Na3Li3As2 (P3m1)

The starting structure is that of Na3As (P6_3/mmc), with half of the Na replaced by Li in one ordered arrangement.

We optimised the atoms and lattice with plane-wave PBE in GPAW, keeping the symmetry. We then ran G0W0@PBEsol (VASP) and r2SCAN (VASP) on the result. For comparison we relaxed it with the machine-learned potential PET-MAD-S 1.6.

Computing times, on virtual CPUs of a shared server
Method | k-points | One run
PBE (GPAW) | 6×6×3 | 46 s on 2 CPUs
r2SCAN (VASP) | 6×6×3 | not given
HSE06@PBE (GPAW) | 3×3×2 | 37 s on 2 CPUs
G0W0@PBEsol (VASP) | 3×3×1 | not given
PET-MAD-S 1.6 | n/a | under 1 s on 1 CPU
One run is the wall time to compute the 8-atom cell from scratch, at fixed geometry with those k-points, plus any analysis of its bands, orbitals and charges, which differs between methods.

The G0W0@PBEsol gap is rough, as its k-mesh is coarse.

The crystal is trigonal (P3m1). Its primitive cell in JSON:
{"lattice_angstrom": [[4.798, 0.0, 0.0], [-2.399, 4.1552, 0.0], [0.0, 0.0, 8.4664]], "species": ["Li", "Li", "Li", "Na", "Na", "Na", "As", "As"], "fractional": [[0.6667, 0.3333, 0.918], [0.0, 0.0, 0.4179], [0.3333, 0.6667, 0.7573], [0.3333, 0.6667, 0.2712], [0.6667, 0.3333, 0.5795], [0.0, 0.0, 0.0776], [0.0, 0.0, 0.7393], [0.6667, 0.3333, 0.2393]]}

At 0 K, PBE finds no imaginary vibration at the zone centre.

Property | Method and value
Band gap (eV) | PBE gives 0.67, G0W0@PBEsol gives 1.22, r2SCAN gives 1.23
Formation energy (eV/atom) | PBE gives −0.498, PET-MAD-S 1.6 gives −0.622
Volume per atom (Å³) | PBE gives 21.10, PET-MAD-S 1.6 gives 20.65
Bulk modulus (GPa) | PBE gives 27, PET-MAD-S 1.6 gives 26
Harmonic-mean electron mass (m_e) | PBE gives 0.104, r2SCAN gives 0.156
Harmonic-mean hole mass (m_e) | PBE gives 0.29, r2SCAN gives 0.45

In PBE the gap is direct; the valence edge is mainly As p; the conduction edge is mainly As s, Na s and Li s.